Crystal record: CuMgSe2 (R3m)

CuMgSe2 was modelled from CuZnSe2 (R3m; itself made from ZnS by substitution) by replacing Zn by Mg.

Method
Structure relaxed by r2SCAN in the program VASP. Relaxed separately: PBEsol (VASP) and the machine-learned potential PET-OMat-S.

Computing times, on virtual CPUs of a shared server
Method | k-points | One run
r2SCAN (VASP) | 11×11×11 | 4.8 min on 2 CPUs
PBEsol (VASP) | 11×11×11 | 1.8 min on 1 CPU
PET-OMat-S | n/a | under 1 s on 1 CPU
One run is the wall time to compute the 4-atom cell from scratch, at fixed geometry with those k-points, plus any analysis of its bands, orbitals and charges, which differs between methods.

The density of states is a broadened average over interpolated bands, and can be 20% or more from the value at the Fermi level itself. The Fermi velocity is from interpolated bands, which at times puts it 10 to 20% too low.

Properties
Property | r2SCAN | PBEsol | PET-OMat-S
Formation energy (eV/atom) | −0.734 | −0.568 | −0.603
Volume per atom (Å³) | 23.17 | 22.82 | 23.78
Bulk modulus (GPa) | n/a | n/a | 52
Density of states at E_F (states/eV per atom) | 0.60 | 0.59 | n/a
Mean Fermi velocity (10⁵ m/s) | 3.5 | 3.6 | n/a

It has no band gap in r2SCAN, and the states at the Fermi level are mainly Cu d and Se p.

Stability
At 0 K, PET-OMat-S finds no imaginary vibration in a supercell of 16 atoms.

Structure
The crystal is trigonal (R3m). Its primitive cell in extended XYZ format, in Å:
4
Lattice="2.0057 3.474 0 -2.0057 3.474 0 0 -2.316 6.6519" pbc="T T T"
Cu 0 0 0.028
Mg 0 2.316 3.306
Se 0 4.632 4.266
Se 0 2.316 0.715